Relaxed structures: Sc4CoCu2Ga

Biaxial strain was applied to Sc4CoCu2Ga in the (10-10) plane. Positive strain is tensile. Indices refer to the conventional cell of the ordered crystal (R-3m). On the cubic axes of the simpler crystal in which Co and Ga aren't told apart, (10-10) is of the type {211}. The atoms and the rest of the lattice relaxed, so that the only stress is the imposed one.

Sc4CoCu2Ga (R-3m), relaxed in PBEsol:
{"group": "R-3m", "cell": {"a": 4.531, "c": 22.149}, "sites": [["Co", "3a", 0, 0, 0], ["Cu", "6c", 0, 0, 0.2455], ["Ga", "3b", 0, 0, 0.5], ["Sc", "6c", 0, 0, 0.1181], ["Sc", "6c", 0, 0, 0.3697]]}

Sc4CoCu2Ga (R-3m), relaxed in HSE06:
{"group": "R-3m", "cell": {"a": 4.588, "c": 22.489}, "sites": [["Co", "3a", 0, 0, 0], ["Cu", "6c", 0, 0, 0.2479], ["Ga", "3b", 0, 0, 0.5], ["Sc", "6c", 0, 0, 0.1181], ["Sc", "6c", 0, 0, 0.3699]]}

Sc4CoCu2Ga (R-3m), -2.4% biaxial strain in the (10-10) plane, relaxed in r2SCAN:
{"group": "C2/m", "cell": {"a": 8.095, "b": 4.459, "c": 7.785, "beta": 110.84}, "sites": [["Co", "2a", 0, 0, 0], ["Cu", "4i", 0.2384, 0, 0.7389], ["Ga", "2d", 0, 0.5, 0.5], ["Sc", "4i", 0.1219, 0, 0.3547], ["Sc", "4i", 0.1265, 0.5, 0.8905]]}

Sc4CoCu2Ga (R-3m), -2.4% biaxial strain in the (10-10) plane, relaxed in PBEsol:
{"group": "C2/m", "cell": {"a": 8.032, "b": 4.422, "c": 7.709, "beta": 110.82}, "sites": [["Co", "2a", 0, 0, 0], ["Cu", "4i", 0.2362, 0, 0.7347], ["Ga", "2d", 0, 0.5, 0.5], ["Sc", "4i", 0.1219, 0, 0.3537], ["Sc", "4i", 0.1265, 0.5, 0.8912]]}

Sc4CoCu2Ga (R-3m), -2.4% biaxial strain in the (10-10) plane, relaxed in HSE06:
{"group": "C2/m", "cell": {"a": 8.127, "b": 4.478, "c": 7.825, "beta": 110.78}, "sites": [["Co", "2a", 0, 0, 0], ["Cu", "4i", 0.2386, 0, 0.7406], ["Ga", "2d", 0, 0.5, 0.5], ["Sc", "4i", 0.1212, 0, 0.3531], ["Sc", "4i", 0.1263, 0.5, 0.8906]]}

Sc4CoCu2Ga (R-3m), -1.2% biaxial strain in the (10-10) plane, relaxed in r2SCAN:
{"group": "C2/m", "cell": {"a": 7.999, "b": 4.514, "c": 7.846, "beta": 110.15}, "sites": [["Co", "2a", 0, 0, 0], ["Cu", "4i", 0.2433, 0, 0.7404], ["Ga", "2d", 0, 0.5, 0.5], ["Sc", "4i", 0.1201, 0, 0.3553], ["Sc", "4i", 0.1283, 0.5, 0.8901]]}

Sc4CoCu2Ga (R-3m), -1.2% biaxial strain in the (10-10) plane, relaxed in PBEsol:
{"group": "C2/m", "cell": {"a": 7.934, "b": 4.477, "c": 7.77, "beta": 110.16}, "sites": [["Co", "2a", 0, 0, 0], ["Cu", "4i", 0.2414, 0, 0.7357], ["Ga", "2d", 0, 0.5, 0.5], ["Sc", "4i", 0.1199, 0, 0.3541], ["Sc", "4i", 0.1284, 0.5, 0.8909]]}

Sc4CoCu2Ga (R-3m), -1.2% biaxial strain in the (10-10) plane, relaxed in HSE06:
{"group": "C2/m", "cell": {"a": 8.032, "b": 4.533, "c": 7.887, "beta": 110.11}, "sites": [["Co", "2a", 0, 0, 0], ["Cu", "4i", 0.2437, 0, 0.7422], ["Ga", "2d", 0, 0.5, 0.5], ["Sc", "4i", 0.1195, 0, 0.3538], ["Sc", "4i", 0.1283, 0.5, 0.8904]]}

Sc4CoCu2Ga (R-3m), +1.2% biaxial strain in the (10-10) plane, relaxed in r2SCAN:
{"group": "C2/m", "cell": {"a": 7.834, "b": 4.623, "c": 7.971, "beta": 108.84}, "sites": [["Co", "2a", 0, 0, 0], ["Cu", "4i", 0.2494, 0.5, 0.2568], ["Ga", "2d", 0, 0.5, 0.5], ["Sc", "4i", 0.1172, 0, 0.356], ["Sc", "4i", 0.1316, 0.5, 0.89]]}

Sc4CoCu2Ga (R-3m), +1.2% biaxial strain in the (10-10) plane, relaxed in PBEsol:
{"group": "C2/m", "cell": {"a": 7.768, "b": 4.585, "c": 7.896, "beta": 108.88}, "sites": [["Co", "2a", 0, 0, 0], ["Cu", "4i", 0.2491, 0, 0.7374], ["Ga", "2d", 0, 0.5, 0.5], ["Sc", "4i", 0.1166, 0, 0.3547], ["Sc", "4i", 0.132, 0.5, 0.8908]]}

Sc4CoCu2Ga (R-3m), +1.2% biaxial strain in the (10-10) plane, relaxed in HSE06:
{"group": "C2/m", "cell": {"a": 7.868, "b": 4.643, "c": 8.015, "beta": 108.83}, "sites": [["Co", "2a", 0, 0, 0], ["Cu", "4i", 0.2485, 0.5, 0.2546], ["Ga", "2d", 0, 0.5, 0.5], ["Sc", "4i", 0.1168, 0, 0.3546], ["Sc", "4i", 0.1318, 0.5, 0.8904]]}

Sc4CoCu2Ga (R-3m), +2.4% biaxial strain in the (10-10) plane, relaxed in r2SCAN:
{"group": "C2/m", "cell": {"a": 7.76, "b": 4.678, "c": 8.036, "beta": 108.22}, "sites": [["Co", "2a", 0, 0, 0], ["Cu", "4i", 0.2464, 0.5, 0.2552], ["Ga", "2d", 0, 0.5, 0.5], ["Sc", "4i", 0.1159, 0, 0.3563], ["Sc", "4i", 0.1332, 0.5, 0.8901]]}

Sc4CoCu2Ga (R-3m), +2.4% biaxial strain in the (10-10) plane, relaxed in PBEsol:
{"group": "C2/m", "cell": {"a": 7.694, "b": 4.64, "c": 7.96, "beta": 108.25}, "sites": [["Co", "2a", 0, 0, 0], ["Cu", "4i", 0.2477, 0.5, 0.2618], ["Ga", "2d", 0, 0.5, 0.5], ["Sc", "4i", 0.1152, 0, 0.355], ["Sc", "4i", 0.1337, 0.5, 0.891]]}

Sc4CoCu2Ga (R-3m), +2.4% biaxial strain in the (10-10) plane, relaxed in HSE06:
{"group": "C2/m", "cell": {"a": 7.8, "b": 4.698, "c": 8.083, "beta": 108.27}, "sites": [["Co", "2a", 0, 0, 0], ["Cu", "4i", 0.2455, 0.5, 0.2526], ["Ga", "2d", 0, 0.5, 0.5], ["Sc", "4i", 0.1157, 0, 0.3548], ["Sc", "4i", 0.1334, 0.5, 0.8906]]}

Sc4CoCu2Ga (R-3m), +2.4% biaxial strain in the (10-10) plane, other dimensions held, relaxed in r2SCAN:
{"group": "C2/m", "cell": {"a": 7.913, "b": 4.678, "c": 8.077, "beta": 109.06}, "sites": [["Co", "2a", 0, 0, 0], ["Cu", "4i", 0.2483, 0.5, 0.255], ["Ga", "2d", 0, 0.5, 0.5], ["Sc", "4i", 0.1169, 0, 0.3556], ["Sc", "4i", 0.132, 0.5, 0.8901]]}

Sc4CoCu2Ga (R-3m), +2.4% biaxial strain in the (10-10) plane, other dimensions held, relaxed in PBEsol:
{"group": "C2/m", "cell": {"a": 7.848, "b": 4.64, "c": 8.0, "beta": 109.09}, "sites": [["Co", "2a", 0, 0, 0], ["Cu", "4i", 0.25, 0.5, 0.2616], ["Ga", "2d", 0, 0.5, 0.5], ["Sc", "4i", 0.1162, 0, 0.3543], ["Sc", "4i", 0.1324, 0.5, 0.8911]]}

Sc4CoCu2Ga (R-3m), +2.4% biaxial strain in the (10-10) plane, other dimensions held, relaxed in HSE06:
{"group": "C2/m", "cell": {"a": 7.946, "b": 4.698, "c": 8.12, "beta": 109.04}, "sites": [["Co", "2a", 0, 0, 0], ["Cu", "4i", 0.2473, 0.5, 0.2523], ["Ga", "2d", 0, 0.5, 0.5], ["Sc", "4i", 0.1165, 0, 0.3539], ["Sc", "4i", 0.1322, 0.5, 0.8905]]}
